Relaxed structures: MgAl2O4

A uniaxial stress strained MgAl2O4 along [111]. Positive strain is tensile. The atoms and the rest of the lattice relaxed, so that the only stress is the imposed one.

MgAl2O4 (Fd-3m), -1.5% uniaxial strain along [111], relaxed in r2SCAN (VASP):
{"group": "R-3m", "cell": {"a": 5.729, "c": 13.782}, "sites": [["Al", "3b", 0, 0, 0.5], ["Al", "9e", 0, 0.5, 0], ["Mg", "6c", 0, 0, 0.1235], ["O", "6c", 0, 0, 0.2629], ["O", "18h", 0.0363, 0.5182, 0.2546]]}

MgAl2O4 (Fd-3m), -3% uniaxial strain along [111], relaxed in r2SCAN (VASP):
{"group": "R-3m", "cell": {"a": 5.748, "c": 13.572}, "sites": [["Al", "3b", 0, 0, 0.5], ["Al", "9e", 0, 0.5, 0], ["Mg", "6c", 0, 0, 0.122], ["O", "6c", 0, 0, 0.2623], ["O", "18h", 0.0365, 0.5183, 0.2546]]}

MgAl2O4 (Fd-3m), -3% uniaxial strain along [111], relaxed in PBEsol (VASP):
{"group": "R-3m", "cell": {"a": 5.768, "c": 13.618}, "sites": [["Al", "3b", 0, 0, 0.5], ["Al", "9e", 0, 0.5, 0], ["Mg", "6c", 0, 0, 0.122], ["O", "6c", 0, 0, 0.2623], ["O", "18h", 0.0363, 0.5182, 0.2545]]}

MgAl2O4 (Fd-3m), -4.5% uniaxial strain along [111], relaxed in r2SCAN (VASP):
{"group": "R-3m", "cell": {"a": 5.767, "c": 13.362}, "sites": [["Al", "3b", 0, 0, 0.5], ["Al", "9e", 0, 0.5, 0], ["Mg", "6c", 0, 0, 0.1204], ["O", "6c", 0, 0, 0.2617], ["O", "18h", 0.0366, 0.5183, 0.2546]]}

MgAl2O4 (Fd-3m), -4.5% uniaxial strain along [111], relaxed in PBEsol (VASP):
{"group": "R-3m", "cell": {"a": 5.789, "c": 13.407}, "sites": [["Al", "3b", 0, 0, 0.5], ["Al", "9e", 0, 0.5, 0], ["Mg", "6c", 0, 0, 0.1204], ["O", "6c", 0, 0, 0.2618], ["O", "18h", 0.0364, 0.5182, 0.2546]]}

MgAl2O4 (Fd-3m), -4.5% uniaxial strain along [111], other dimensions held, relaxed in r2SCAN (VASP):
{"group": "R-3m", "cell": {"a": 5.712, "c": 13.362}, "sites": [["Al", "3b", 0, 0, 0.5], ["Al", "9e", 0, 0.5, 0], ["Mg", "6c", 0, 0, 0.121], ["O", "6c", 0, 0, 0.2618], ["O", "18h", 0.0359, 0.5179, 0.2545]]}

MgAl2O4 (Fd-3m), -4.5% uniaxial strain along [111], other dimensions held, relaxed in PBEsol (VASP):
{"group": "R-3m", "cell": {"a": 5.731, "c": 13.407}, "sites": [["Al", "3b", 0, 0, 0.5], ["Al", "9e", 0, 0.5, 0], ["Mg", "6c", 0, 0, 0.1211], ["O", "6c", 0, 0, 0.2618], ["O", "18h", 0.0357, 0.5178, 0.2544]]}
